Crystal record: CdPbSb2 (I-42d)

This crystal was modelled from CdSnSb2 (I-42d) by replacing Sn by Pb.

The geometry is from r2SCAN (our DFT code, 500 eV cutoff) under symmetry constraints. Single-point runs followed with revTPSS (VASP). Values from PBEsol (our DFT code) and the machine-learned potential MACE-MPA-0 follow a separate relaxation.

Computing times, on virtual CPUs of a shared AMD EPYC server
Method | k-points | One run
r2SCAN (our DFT code) | 8×8×8 | 3.2 min on 1 CPU
PBEsol (our DFT code) | 8×8×8 | 2.3 min on 1 CPU
revTPSS (VASP) | 8×8×8 | not given
TASK (VASP) | 8×8×8 | not given
HISS+SOC (our DFT code) | 5×5×5 | 3.7 min on 16 CPUs
HSE06 (our DFT code) | 8×8×8 | 2.1 min on 16 CPUs
MACE-MPA-0 | n/a | under 1 s on 1 CPU
One run is the wall time to compute the 8-atom cell from scratch, at fixed geometry with those k-points, plus any analysis of its bands, orbitals and charges, which differs between methods.

The density of states is a broadened average over interpolated bands, and can be 20% or more from the value at the Fermi level itself.

data_CdPbSb2
_symmetry_space_group_name_H-M 'I-42d'
_symmetry_Int_Tables_number 122
_cell_length_a 6.638
_cell_length_b 6.638
_cell_length_c 13.302
_cell_angle_alpha 90
_cell_angle_beta 90
_cell_angle_gamma 90
loop_
_atom_site_label
_atom_site_fract_x
_atom_site_fract_y
_atom_site_fract_z
Cd1 0 0 0
Pb1 0 0 0.5
Sb1 0.25 0.2627 0.375

At 0 K, r2SCAN finds no imaginary vibration at the zone centre.

Formation energy (eV/atom): r2SCAN gives −0.008, PBEsol gives 0.118, MACE-MPA-0 gives 0.084
Volume per atom (Å³): r2SCAN gives 36.64, PBEsol gives 35.79, MACE-MPA-0 gives 36.60
Bulk modulus (GPa): MACE-MPA-0 gives 41
Density of states within 0.4 eV of E_F (states/eV per atom): r2SCAN gives 0.15, PBEsol gives 0.20, revTPSS gives 0.19

It has no band gap in r2SCAN, and the states at the Fermi level are mainly Sb p.